Crystal record: Pd4GeSn (P-6m2)

This crystal was modelled from Pt4GeSi (P-6m2; itself made from Co2Ge by substitution) by replacing Pt by Pd, then replacing Si by Sn.

How was it computed?
The geometry is from PBEsol (VASP, 500 eV cutoff) under symmetry constraints. Values from the machine-learned potential MACE-MPA-0 and r2SCAN (VASP) follow a separate relaxation.

Computing times, on virtual CPUs of a shared server
Method | k-points | One run
PBEsol (VASP) | 10×10×7 | 90 s on 1 CPU
r2SCAN (VASP) | 10×10×7 | 3 min on 1 CPU
MACE-MPA-0 | n/a | under 1 s on 1 CPU
One run is the wall time to compute the 6-atom cell from scratch, at fixed geometry with those k-points, plus any analysis of its bands, orbitals and charges, which differs between methods.

A machine-learned potential finds that this structure, once disturbed, distorts and gains at least 70 meV per atom. The density of states is a broadened average over interpolated bands, and can be 20% or more from the value at the Fermi level itself.

Where are the atoms?
The crystal is hexagonal (P-6m2). Its primitive cell in POSCAR format:
Pd4GeSn
1.0
4.4011 0 0
-2.2005 3.8114 0
0 0 5.567
Sn Ge Pd
1 1 4
Direct
0.3333 0.6667 0.5
0 0 0
0.3333 0.6667 0
0.6667 0.3333 0.247
0.6667 0.3333 0.753
0 0 0.5

What does the calculation predict?
Method | Formation energy (eV/atom) | Volume per atom (Å³) | Density of states at E_F (states/eV per atom)
PBEsol | −0.466 | 15.56 | 0.47
MACE-MPA-0 | −0.444 | 16.42 | n/a
r2SCAN | −0.423 | 15.89 | 0.44

It has no band gap in PBEsol.

What is known of its stability?
At 0 K, MACE-MPA-0 finds it unstable, with imaginary vibration at the zone centre (down to 48i cm⁻¹).